Crystal record: TaMoPd2 (Cmmm)

This crystal was built from TaMoIr2 (Cmmm) by replacing Ir by Pd.

The geometry is from r2SCAN (our DFT code, 500 eV cutoff) under symmetry constraints. Values from PBEsol (our DFT code) follow a separate relaxation.

Computing times, on virtual CPUs of a shared AMD EPYC server
Method | k-points | One run
r2SCAN (our DFT code) | 9×9×14 | 75 s on 1 CPU
PBEsol (our DFT code) | 9×9×14 | 44 s on 1 CPU
r2SCAN+SOC (VASP) | 9×9×14 | not given
MS-B86bl (VASP) | 9×9×14 | not given
HSE06 (our DFT code) | 7×7×11 | 46 s on 4 CPUs
One run is the wall time to compute the 4-atom cell from scratch, at fixed geometry with those k-points, plus any analysis of its bands, orbitals and charges, which differs between methods.

The plasma energy is the unscreened one, from the bands' slopes on the Fermi surface, which was sampled on a fine grid of its own, and not on the k-mesh. It is not the plasmon's energy, which is shifted by transitions between bands. Among metals that have been measured, Drude fits to optical data mostly come within 10% of such values for simple and noble metals. They are up to about 40% lower for transition metals and their compounds, and lower still for strongly correlated ones. The mean over directions is a root mean square. Spin-orbit coupling can matter with Ta: in tests on metals with 5d elements, it lowered the plasma energy by 5% typically and 17% at most. The resistivity is only the part that phonons cause in a perfect, ordered crystal, by the Boltzmann equation with harmonic phonons and no thermal expansion. In tests, half of 74 compounds measured 1.1 to 2 times r2SCAN's value, or 1.2 to 2.1 times PBEsol's, in part from their defects. A quarter measured more, carbides often several times as much, and a few about a third less than was computed. Spin-orbit coupling is left out, and can matter with Ta: in tests with Ta, W, Re, Ir and Pt, leaving it out put the resistivity 4 to 36% low. The mean over directions is the inverse of the mean conductivity, and is near a polycrystal's value.

The crystal is orthorhombic (Cmmm). Its primitive cell in extended XYZ format, in Å:
4
Lattice="2.7494 -4.0808 0 2.7494 4.0808 0 0 0 2.7635" pbc="T T T"
Mo 2.749 0 0
Ta 0 0 0
Pd 1.375 2.04 1.382
Pd 1.375 -2.04 1.382

Formation energy (eV/atom): r2SCAN gives −0.145, PBEsol gives −0.194
Volume per atom (Å³): r2SCAN gives 15.50, PBEsol gives 15.23
Resistivity from phonons at 300 K (mean over directions), in μΩ cm: r2SCAN gives 17.7, PBEsol gives 15.4
Drude plasma energy (mean over directions), in eV: r2SCAN gives 5.35, PBEsol gives 5.53

It has no band gap in r2SCAN, and the states at the Fermi level are mainly Mo d and Pd d. It has none in HSE06 either.

At 0 K, r2SCAN finds no imaginary vibration in a supercell of 180 atoms.